HgSnBi2 (Fm-3m)

The starting structure is a calculated one from the Alexandria database (agm002189087).

Method
Our DFT code relaxed the cell in r2SCAN, with our DFT code's soft PAW datasets, plane waves to 500 eV, Gaussian smearing of 0.1 eV. That geometry also served for r2SCAN+SOC (our DFT code) and the hybrid HISS+SOC (our DFT code). A copy was also relaxed with PBEsol (our DFT code).

Computing times, on virtual CPUs of a shared Intel Xeon server
Method | k-points | One run
r2SCAN (our DFT code) | 8×8×8 | 44 s on 1 CPU
r2SCAN (VASP) | 8×8×8 | not given
PBEsol (our DFT code) | 8×8×8 | 27 s on 1 CPU
MGGAC (VASP) | 8×8×8 | not given
r2SCAN+SOC (our DFT code) | 8×8×8 | 62 s on 1 CPU
HISS+SOC (our DFT code) | 8×8×8 | 3.8 min on 16 CPUs
HSE06 (our DFT code) | 8×8×8 | 77 s on 6 CPUs
One run is the wall time to compute the 4-atom cell from scratch, at fixed geometry with those k-points, plus any analysis of its bands, orbitals and charges, which differs between methods.

The Fermi velocity is from interpolated bands, which at times puts it 10 to 20% too low. HISS+SOC tends to make a metal's bands too wide and its moments too large, so a GGA is often nearer to measurement. HISS is a doubly range-separated hybrid on PBE, with exact exchange only at middle range. The density of states is a broadened average over interpolated bands, and can be 20% or more from the value at the Fermi level itself.

Structure
The crystal is cubic, Fm-3m (No. 225), with a = 7.724 Å. Its sites are Sn 4b (0, 0, 1/2); Hg 4a (0, 0, 0); Bi 8c (1/4, 1/4, 1/4).

Stability
At 0 K, the machine-learned potential PET-OMAD-S finds it unstable against strain. In r2SCAN it is unstable against its elements.

Properties
Method | Formation energy (eV/atom) | Volume per atom (Å³) | Density of states at E_F (states/eV per atom) | Mean Fermi velocity (10⁵ m/s)
r2SCAN | 0.212 | 28.81 | 0.64 | 8.6
PBEsol | 0.063 | 27.64 | 0.64 | 8.4
r2SCAN+SOC | n/a | n/a | 0.63 | 7.0
HISS+SOC | n/a | n/a | 0.58 | 7.4

It has no band gap in r2SCAN. It has none in HISS+SOC or HSE06 either. With 11×11×11 k-points in place of 8×8×8, r2SCAN gives a density of states at E_F of 0.54 states/eV per atom and a mean Fermi velocity of 10.5 × 10⁵ m/s.